Computed properties of Zr2Mo2InTe8 (Imm2)

The starting structure is that of GaTa4Se8 (F-43m), with Se replaced by Te and Ta replaced by equal parts of Zr and Mo and Ga replaced by In in one ordered arrangement.

Method
PBE: plane-wave DFT (VASP), gave the structure
MACE-MPA-0: machine-learned potential, relaxed for itself
LAK: meta-GGA DFT (VASP), at the PBE geometry

Computing times, on virtual CPUs of a shared server
Method | k-points | One run
PBE (VASP) | 5×5×5 | 5.2 min on 16 CPUs
LAK (VASP) | 5×5×5 | 19 min on 16 CPUs
MACE-MPA-0 | n/a | under 1 s on 1 CPU
One run is the wall time to compute the 13-atom cell from scratch, at fixed geometry with those k-points, plus any analysis of its bands, orbitals and charges, which differs between methods.

The density of states is a broadened average over interpolated bands, and can be 20% or more from the value at the Fermi level itself. Spin-orbit coupling is left out of the properties listed below, though the crystal holds Te. The spins were started parallel, and another order may lie lower. The k-mesh alone can make changes of about 3% in the density of states, so its trend here is hardly resolved.

Structure
The crystal is orthorhombic, Imm2 (No. 44), with a = 7.814 Å, b = 8.349 Å, c = 11.568 Å. Its sites are Zr 4d (0, 0.223, 0.8995); Mo 4c (0.180, 0, 0.0995); In 2a (0, 0, 0.5150); Te 4d (0, 0.270, 0.1388), 4c (0.268, 0, 0.8698), 4d (0, 0.294, 0.6363), 4c (0.261, 0, 0.3487).

Properties
Property | Method and value
Band gap (eV) | PBE gives 0.00, LAK gives 0.29
Formation energy (eV/atom) | PBE gives −0.480, MACE-MPA-0 gives −0.495
Spin moment per atom (μB) | PBE gives 0.04, LAK gives 0.08
Volume per atom (Å³) | PBE gives 29.03, MACE-MPA-0 gives 28.75
Bulk modulus (GPa) | MACE-MPA-0 gives 42
Density of states within 0.4 eV of E_F (states/eV per atom) | PBE gives 0.36

It has no band gap in PBE, and the states at the Fermi level are mainly Mo d and Zr d.

Stability
At 0 K, MACE-MPA-0 finds no imaginary vibration at the zone centre.